Relaxed structures: CaAuBi

Biaxial strain was applied to CaAuBi in the (0001) plane. Positive strain is tensile. The atoms and the rest of the lattice relaxed, so that the only stress is the imposed one.

CaAuBi (P63mc), relaxed in r2SCAN (VASP):
{"group": "P6_3mc", "cell": {"a": 4.809, "c": 7.868}, "sites": [["Au", "2b", "1/3", "2/3", 0.1744], ["Bi", "2b", "1/3", "2/3", 0.7782], ["Ca", "2a", 0, 0, 0.0006]]}

CaAuBi (P63mc), relaxed in optB86b-vdW (VASP):
{"group": "P6_3mc", "cell": {"a": 4.811, "c": 7.777}, "sites": [["Au", "2b", "1/3", "2/3", 0.1734], ["Bi", "2b", "1/3", "2/3", 0.779], ["Ca", "2a", 0, 0, 0.0007]]}

CaAuBi (P63mc), relaxed in MS-PBEl (VASP):
{"group": "P6_3mc", "cell": {"a": 4.807, "c": 7.897}, "sites": [["Au", "2b", "1/3", "2/3", 0.179], ["Bi", "2b", "1/3", "2/3", 0.7757], ["Ca", "2a", 0, 0, 0.4986]]}

CaAuBi (P63mc), relaxed in LAK (VASP):
{"group": "P6_3mc", "cell": {"a": 4.919, "c": 8.094}, "sites": [["Au", "2b", "1/3", "2/3", 0.1631], ["Bi", "2b", "1/3", "2/3", 0.7817], ["Ca", "2a", 0, 0, 0.0084]]}

CaAuBi (P63mc), -1.5% biaxial strain in the (0001) plane, relaxed in r2SCAN (VASP):
{"group": "P6_3mc", "cell": {"a": 4.736, "c": 7.982}, "sites": [["Au", "2b", "1/3", "2/3", 0.1768], ["Bi", "2b", "1/3", "2/3", 0.7769], ["Ca", "2a", 0, 0, 0.4995]]}

CaAuBi (P63mc), -1.5% biaxial strain in the (0001) plane, relaxed in PBEsol (GPAW):
{"group": "P6_3mc", "cell": {"a": 4.708, "c": 7.82}, "sites": [["Au", "2b", "1/3", "2/3", 0.1743], ["Bi", "2b", "1/3", "2/3", 0.7794], ["Ca", "2a", 0, 0, 0.4995]]}

CaAuBi (P63mc), -1.5% biaxial strain in the (0001) plane, relaxed in optB86b-vdW (VASP):
{"group": "P6_3mc", "cell": {"a": 4.739, "c": 7.874}, "sites": [["Au", "2b", "1/3", "2/3", 0.1736], ["Bi", "2b", "1/3", "2/3", 0.7795], ["Ca", "2a", 0, 0, 0]]}

CaAuBi (P63mc), +1.5% biaxial strain in the (0001) plane, relaxed in r2SCAN (VASP):
{"group": "P6_3mc", "cell": {"a": 4.88, "c": 7.781}, "sites": [["Au", "2b", "1/3", "2/3", 0.1721], ["Bi", "2b", "1/3", "2/3", 0.779], ["Ca", "2a", 0, 0, 0.002]]}

CaAuBi (P63mc), +1.5% biaxial strain in the (0001) plane, relaxed in PBEsol (GPAW):
{"group": "P6_3mc", "cell": {"a": 4.852, "c": 7.638}, "sites": [["Au", "2b", "1/3", "2/3", 0.1734], ["Bi", "2b", "1/3", "2/3", 0.7787], ["Ca", "2a", 0, 0, 0.0011]]}

CaAuBi (P63mc), +1.5% biaxial strain in the (0001) plane, relaxed in optB86b-vdW (VASP):
{"group": "P6_3mc", "cell": {"a": 4.883, "c": 7.689}, "sites": [["Au", "2b", "1/3", "2/3", 0.1731], ["Bi", "2b", "1/3", "2/3", 0.7785], ["Ca", "2a", 0, 0, 0.0016]]}

CaAuBi (P63mc), +3% biaxial strain in the (0001) plane, relaxed in r2SCAN (VASP):
{"group": "P6_3mc", "cell": {"a": 4.953, "c": 7.709}, "sites": [["Au", "2b", "1/3", "2/3", 0.17], ["Bi", "2b", "1/3", "2/3", 0.7795], ["Ca", "2a", 0, 0, 0.0037]]}

CaAuBi (P63mc), +3% biaxial strain in the (0001) plane, relaxed in PBEsol (GPAW):
{"group": "P6_3mc", "cell": {"a": 4.923, "c": 7.559}, "sites": [["Au", "2b", "1/3", "2/3", 0.1727], ["Bi", "2b", "1/3", "2/3", 0.7783], ["Ca", "2a", 0, 0, 0.0022]]}

CaAuBi (P63mc), +3% biaxial strain in the (0001) plane, relaxed in optB86b-vdW (VASP):
{"group": "P6_3mc", "cell": {"a": 4.956, "c": 7.605}, "sites": [["Au", "2b", "1/3", "2/3", 0.1728], ["Bi", "2b", "1/3", "2/3", 0.7779], ["Ca", "2a", 0, 0, 0.0025]]}

CaAuBi (P63mc), +3% biaxial strain in the (0001) plane, relaxed in MS-PBEl (VASP):
{"group": "P6_3mc", "cell": {"a": 4.951, "c": 7.704}, "sites": [["Au", "2b", "1/3", "2/3", 0.1745], ["Bi", "2b", "1/3", "2/3", 0.7779], ["Ca", "2a", 0, 0, 0.0008]]}

CaAuBi (P63mc), +3% biaxial strain in the (0001) plane, relaxed in LAK (VASP):
{"group": "P6_3mc", "cell": {"a": 5.068, "c": 7.983}, "sites": [["Au", "2b", "1/3", "2/3", 0.1568], ["Bi", "2b", "1/3", "2/3", 0.7835], ["Ca", "2a", 0, 0, 0.0129]]}

CaAuBi (P63mc), +3% biaxial strain in the (0001) plane, other dimensions held, relaxed in r2SCAN (VASP):
{"group": "P6_3mc", "cell": {"a": 4.953, "c": 7.87}, "sites": [["Au", "2b", "1/3", "2/3", 0.1679], ["Bi", "2b", "1/3", "2/3", 0.78], ["Ca", "2a", 0, 0, 0.0054]]}

CaAuBi (P63mc), +3% biaxial strain in the (0001) plane, other dimensions held, relaxed in PBEsol (GPAW):
{"group": "P6_3mc", "cell": {"a": 4.923, "c": 7.723}, "sites": [["Au", "2b", "1/3", "2/3", 0.17], ["Bi", "2b", "1/3", "2/3", 0.7792], ["Ca", "2a", 0, 0, 0.004]]}

CaAuBi (P63mc), +3% biaxial strain in the (0001) plane, other dimensions held, relaxed in optB86b-vdW (VASP):
{"group": "P6_3mc", "cell": {"a": 4.956, "c": 7.778}, "sites": [["Au", "2b", "1/3", "2/3", 0.1696], ["Bi", "2b", "1/3", "2/3", 0.779], ["Ca", "2a", 0, 0, 0.0045]]}
